Relaxed structures: Sc2HfP2

Films of Sc2HfP2 were cut with (100) or (101) faces. Each has the bulk's composition, and bare surfaces. Indices refer to the conventional cell of the ordered crystal (P4/mbm). The in-plane lattice was held at the bulk's, and all atoms relaxed.

Sc2HfP2 (P4/mbm), relaxed in PBEsol:
{"group": "P4/mbm", "cell": {"a": 6.915, "c": 3.595}, "sites": [["Hf", "2b", 0, 0, 0.5], ["P", "4h", 0.1443, 0.3557, 0.5], ["Sc", "4g", 0.159, 0.659, 0]]}

The (100) surface of Sc2HfP2 (P4/mbm), 13.8 Å film, relaxed in r2SCAN:
20
Lattice="6.9989 0 0 0 3.6391 0 0 0 25.5784" pbc="T T F"
Sc 5.998 0 6.505
P 1.064 1.82 6.564
Hf 3.44 1.82 7.473
P 5.934 1.82 8.555
Sc 1.062 0 8.684
Sc 4.599 0 9.906
P 2.455 1.82 9.986
Hf 0.001 1.82 11.05
Sc 2.401 0 12.135
P 4.541 1.82 12.074
Sc 5.9 0 13.443
P 1.042 1.82 13.504
Hf 3.5 1.82 14.528
P 5.954 1.82 15.592
Sc 1.1 0 15.672
Sc 4.561 0 16.894
P 2.434 1.82 17.024
Hf 6.94 1.82 18.105
P 4.564 1.82 19.015
Sc 2.498 0 19.073

The (100) surface of Sc2HfP2 (P4/mbm), 13.8 Å film, relaxed in PBEsol:
20
Lattice="6.9149 0 0 0 3.595 0 0 0 25.5784" pbc="T T F"
Sc 5.893 0 6.569
P 1.001 1.797 6.687
Hf 3.405 1.797 7.561
P 5.903 1.797 8.572
Sc 1.07 0 8.752
Sc 4.565 0 9.931
P 2.461 1.797 10.051
Hf 0 1.797 11.07
P 4.458 1.797 12.053
Sc 2.36 0 12.159
Sc 5.817 0 13.42
P 1.001 1.797 13.526
Hf 3.458 1.797 14.508
P 5.919 1.797 15.528
Sc 1.108 0 15.647
Sc 4.527 0 16.827
P 2.445 1.797 17.007
Hf 6.863 1.797 18.017
P 4.458 1.797 18.892
Sc 2.436 0 19.009

The (101) surface of Sc2HfP2 (P4/mbm), 12.7 Å film, relaxed in r2SCAN:
40
Lattice="6.9989 0 0 0 7.8885 0 0 0 25.1609" pbc="T T F"
P 1.176 1.236 6.449
Sc 4.676 5.274 6.72
Hf 3.411 2.168 7.056
P 5.867 3.164 7.388
Sc 2.36 7.189 7.585
P 2.366 4.442 7.832
Sc 5.969 0.417 7.859
Hf 0.004 5.265 8.684
Sc 1.072 2.374 8.953
P 4.578 6.327 9.08
Sc 4.567 3.594 9.677
P 1.032 7.548 9.742
Hf 3.506 0.668 10.076
P 5.958 1.529 10.609
Sc 2.447 5.569 10.688
P 2.442 2.794 11.251
Sc 5.892 6.713 11.311
Hf 0.007 3.763 11.649
Sc 1.112 0.765 12.303
P 4.546 4.626 12.264
Sc 4.611 1.877 12.858
P 1.047 5.904 12.897
Hf 3.507 6.768 13.512
Sc 2.393 3.817 13.85
P 5.941 7.737 13.91
Sc 5.946 4.961 14.473
P 2.459 1.113 14.552
Hf 0.006 1.974 15.085
P 4.532 2.982 15.419
Sc 1.068 6.936 15.484
P 1.079 4.204 16.081
Sc 4.572 0.268 16.208
Hf 3.504 5.265 16.477
Sc 2.47 2.225 17.302
P 5.865 6.089 17.329
Sc 5.859 3.341 17.576
P 2.367 7.366 17.773
Hf 6.911 0.474 18.105
Sc 1.177 5.256 18.441
P 4.675 1.406 18.711

The (101) surface of Sc2HfP2 (P4/mbm), 12.7 Å film, relaxed in PBEsol:
40
Lattice="6.9149 0 0 0 7.7935 0 0 0 25.1609" pbc="T T F"
P 1.122 1.262 6.534
Sc 4.624 5.158 6.756
Hf 3.386 2.153 7.113
P 5.858 3.087 7.448
Sc 2.305 7.106 7.646
P 2.368 4.398 7.926
Sc 5.885 0.415 7.965
Hf 6.913 5.212 8.724
Sc 1.081 2.363 9.028
P 4.493 6.22 9.102
Sc 4.526 3.53 9.7
P 0.991 7.484 9.79
Hf 3.461 0.643 10.12
P 5.919 1.481 10.617
Sc 2.397 5.497 10.708
P 2.445 2.783 11.29
Sc 5.804 6.62 11.322
Hf 0.003 3.709 11.688
Sc 1.105 0.766 12.316
P 4.461 4.544 12.257
Sc 4.562 1.844 12.845
P 1.003 5.86 12.904
Hf 3.46 6.695 13.473
Sc 2.347 3.784 13.839
P 5.902 7.621 13.871
P 2.462 1.129 14.544
Sc 5.855 4.907 14.453
Hf 0.004 1.967 15.041
P 4.448 2.92 15.371
Sc 1.069 6.874 15.461
Sc 4.539 0.247 16.133
P 1.035 4.184 16.059
Hf 3.455 5.191 16.437
Sc 2.428 2.195 17.196
P 5.826 6.006 17.235
Sc 5.763 3.297 17.515
P 2.401 7.316 17.713
Hf 6.844 0.457 18.048
Sc 1.167 5.246 18.405
P 4.579 1.348 18.627
